Relaxed structures: InGaS3

Films of InGaS3 with (010) faces were cut to different thicknesses. Each has the bulk's composition, and bare surfaces. Indices refer to the conventional cell of the ordered crystal (Cc). The in-plane lattice was held at the bulk's, and all atoms relaxed.

The (010) surface of InGaS3 (Cc), 6.7 Å film, relaxed in PBEsol (GPAW):
20
Lattice="9.9637 0.0001 0 -0.9173 7.1617 0 0 0 17.73" pbc="T T F"
S 3.713 0.885 5.404
S 8.217 2.567 6.195
S 1.455 4.424 6.21
Ga 2.782 2.474 6.787
Ga 2.126 6.542 6.942
In 9.295 4.232 7.612
In 8.862 1.156 7.995
S 4.688 2.929 8.018
S 1.6 0.896 8.053
S 7.738 5.951 8.51
S 2.756 5.951 9.22
S 6.582 0.896 9.677
In 3.88 1.156 9.735
S -0.294 2.929 9.712
In 4.313 4.232 10.118
Ga 7.108 6.542 10.788
Ga 7.764 2.474 10.943
S 3.235 2.567 11.536
S 6.437 4.424 11.52
S 8.695 0.885 12.326

The (010) surface of InGaS3 (Cc), 10.0 Å film, relaxed in PBEsol (GPAW):
30
Lattice="9.9637 0.0001 0 -0.9173 7.1617 0 0 0 21.0631" pbc="T T F"
S 7.886 2.705 6.157
S 5.117 0.256 6.413
S 1.357 4.705 6.498
S 1.516 0.885 6.7
Ga 2.514 2.844 7.115
Ga 2.496 6.634 7.39
In 9.034 4.353 7.489
In 9.133 1.227 7.553
S 7.388 6.114 8.013
S 4.476 2.922 8.081
S 9.513 2.914 9.561
S 2.18 6.212 9.69
S 6.496 0.958 9.889
In 3.804 4.355 9.936
Ga 7.097 6.373 10.312
Ga 7.556 2.792 10.751
In 4.263 0.774 11.127
S 6.038 4.539 11.174
S 2.639 2.631 11.373
S 9.054 6.495 11.503
S 4.017 6.503 12.982
S 7.847 2.533 13.051
In 8.674 4.807 13.51
In 9.492 0.772 13.574
Ga 2.954 3.053 13.673
Ga 2.055 6.425 13.948
S 1.057 4.466 14.363
S 1.816 1.124 14.565
S 4.658 3.837 14.65
S 7.428 6.286 14.906

The (010) surface of InGaS3 (Cc), 13.3 Å film, relaxed in PBEsol (GPAW):
40
Lattice="9.9637 0.0001 0 -0.9173 7.1617 0 0 0 24.3962" pbc="T T F"
S 7.971 2.648 6.015
S 1.215 4.806 6.486
S 1.518 0.929 6.623
S 4.328 6.497 7.078
Ga 2.323 2.97 7.188
In 8.911 4.345 7.448
In 9.12 1.258 7.588
Ga 2.19 6.685 7.665
S 7.374 6.162 7.92
S 4.267 2.665 8.092
In 4.36 4.939 9.002
S 9.515 2.96 9.468
S 6.517 1.067 9.895
S 2.219 6.042 9.901
Ga 7.167 6.508 10.268
Ga 7.605 2.87 10.857
S 6.002 4.649 10.893
In 4.315 0.747 11.153
S -0.82 6.912 11.157
S 3.021 2.779 11.333
S 8.003 2.779 13.063
In 9.297 0.747 13.243
S 4.162 6.912 13.239
Ga 2.623 2.87 13.539
S 1.02 4.649 13.503
Ga 2.185 6.508 14.128
S 1.535 1.067 14.502
S 7.201 6.042 14.496
S 4.533 2.96 14.929
In -0.622 4.939 15.394
S 9.249 2.665 16.304
S 2.392 6.162 16.476
Ga 7.172 6.685 16.731
In 4.138 1.258 16.808
In 3.929 4.345 16.948
Ga 7.305 2.97 17.208
S -0.654 6.497 17.318
S 6.5 0.929 17.773
S 6.197 4.806 17.91
S 2.989 2.648 18.381
